Relaxed structures: LiBSe2

In LiBSe2 at 5 GPa, every Li atom was replaced by Na, K, Cu or Ag. Each began in the structure of LiBSe2, and the atoms and the lattice relaxed at 5 GPa within its symmetry.

NaBSe2 (Cm), at 5 GPa, relaxed in PBEsol (GPAW):
{"group": "Cm", "cell": {"a": 8.03, "b": 3.258, "c": 6.229, "beta": 109.48}, "sites": [["B", "2a", 0.1617, 0, 0.0266], ["Na", "2a", 0.4315, 0, 0.5029], ["Se", "2a", 0.137, 0.5, 0.1983], ["Se", "2a", 0.2067, 0, 0.7512]]}

KBSe2 (Cm), at 5 GPa, relaxed in PBEsol (GPAW):
{"group": "Cm", "cell": {"a": 10.424, "b": 3.236, "c": 5.618, "beta": 118.17}, "sites": [["B", "2a", 0.3473, 0.5, 0.9844], ["K", "2a", 0.0637, 0.5, 0.496], ["Se", "2a", 0.2608, 0.5, 0.2107], ["Se", "2a", 0.3912, 0, 0.8299]]}

CuBSe2 (Cm), at 5 GPa, relaxed in PBEsol (GPAW):
{"group": "Cm", "cell": {"a": 7.876, "b": 3.226, "c": 5.99, "beta": 120.37}, "sites": [["B", "2a", 0.3268, 0.5, 0.9388], ["Cu", "2a", 0.0583, 0.5, 0.5596], ["Se", "2a", 0.3203, 0.5, 0.2539], ["Se", "2a", 0.3576, 0, 0.7687]]}

AgBSe2 (Cm), at 5 GPa, relaxed in PBEsol (GPAW):
{"group": "Cm", "cell": {"a": 8.253, "b": 3.222, "c": 6.051, "beta": 116.63}, "sites": [["Ag", "2a", 0.0714, 0.5, 0.529], ["B", "2a", 0.3244, 0.5, 0.9497], ["Se", "2a", 0.2952, 0.5, 0.2453], ["Se", "2a", 0.3721, 0, 0.797]]}
